Relaxed structures: NaClF2

In NaClF2, every Na atom was replaced by Li or K. Each began in the structure of NaClF2, and the atoms and the lattice relaxed within its symmetry.

NaClF2 (P63/mmc), relaxed in HSE06 (VASP):
{"group": "P6_3/mmc", "cell": {"a": 3.72, "c": 11.467}, "sites": [["Cl", "2c", "1/3", "2/3", 0.25], ["F", "4f", "1/3", "2/3", 0.088], ["Na", "2a", 0, 0, 0]]}

NaClF2 (P63/mmc), relaxed in PBEsol (VASP):
{"group": "P6_3/mmc", "cell": {"a": 3.71, "c": 11.406}, "sites": [["Cl", "2c", "1/3", "2/3", 0.25], ["F", "4f", "1/3", "2/3", 0.0853], ["Na", "2a", 0, 0, 0]]}

NaClF2 (P63/mmc), relaxed in r2SCAN (VASP):
{"group": "P6_3/mmc", "cell": {"a": 3.657, "c": 11.413}, "sites": [["Cl", "2c", "1/3", "2/3", 0.25], ["F", "4f", "1/3", "2/3", 0.0852], ["Na", "2a", 0, 0, 0]]}

NaClF2 (P63/mmc), relaxed in GAM (VASP):
{"group": "P6_3/mmc", "cell": {"a": 3.739, "c": 11.588}, "sites": [["Cl", "2c", "1/3", "2/3", 0.25], ["F", "4f", "1/3", "2/3", 0.0867], ["Na", "2a", 0, 0, 0]]}

NaClF2 (P63/mmc), relaxed in LDA (SIESTA):
{"group": "P6_3/mmc", "cell": {"a": 3.561, "c": 11.251}, "sites": [["Cl", "2c", "1/3", "2/3", 0.25], ["F", "4f", "1/3", "2/3", 0.0824], ["Na", "2a", 0, 0, 0]]}

LiClF2 (P63/mmc), relaxed in PBEsol (VASP):
{"group": "P6_3/mmc", "cell": {"a": 3.313, "c": 11.221}, "sites": [["Cl", "2c", "1/3", "2/3", 0.25], ["F", "4f", "1/3", "2/3", 0.082], ["Li", "2a", 0, 0, 0]]}

LiClF2 (P63/mmc), relaxed in r2SCAN (VASP):
{"group": "P6_3/mmc", "cell": {"a": 3.293, "c": 11.24}, "sites": [["Cl", "2c", "1/3", "2/3", 0.25], ["F", "4f", "1/3", "2/3", 0.082], ["Li", "2a", 0, 0, 0]]}

LiClF2 (P63/mmc), relaxed in GAM (VASP):
{"group": "P6_3/mmc", "cell": {"a": 3.393, "c": 11.357}, "sites": [["Cl", "2c", "1/3", "2/3", 0.25], ["F", "4f", "1/3", "2/3", 0.0826], ["Li", "2a", 0, 0, 0]]}

LiClF2 (P63/mmc), relaxed in LDA (SIESTA):
{"group": "P6_3/mmc", "cell": {"a": 3.203, "c": 11.132}, "sites": [["Cl", "2c", "1/3", "2/3", 0.25], ["F", "4f", "1/3", "2/3", 0.0797], ["Li", "2a", 0, 0, 0]]}

KClF2 (P63/mmc), relaxed in PBEsol (VASP):
{"group": "P6_3/mmc", "cell": {"a": 4.3, "c": 11.41}, "sites": [["Cl", "2c", "1/3", "2/3", 0.25], ["F", "4f", "1/3", "2/3", 0.0861], ["K", "2a", 0, 0, 0]]}

KClF2 (P63/mmc), relaxed in r2SCAN (VASP):
{"group": "P6_3/mmc", "cell": {"a": 4.315, "c": 11.252}, "sites": [["Cl", "2c", "1/3", "2/3", 0.25], ["F", "4f", "1/3", "2/3", 0.0838], ["K", "2a", 0, 0, 0]]}

KClF2 (P63/mmc), relaxed in GAM (VASP):
{"group": "P6_3/mmc", "cell": {"a": 4.298, "c": 11.71}, "sites": [["Cl", "2c", "1/3", "2/3", 0.25], ["F", "4f", "1/3", "2/3", 0.0892], ["K", "2a", 0, 0, 0]]}

KClF2 (P63/mmc), relaxed in LDA (SIESTA):
{"group": "P6_3/mmc", "cell": {"a": 4.139, "c": 10.857}, "sites": [["Cl", "2c", "1/3", "2/3", 0.25], ["F", "4f", "1/3", "2/3", 0.0777], ["K", "2a", 0, 0, 0]]}
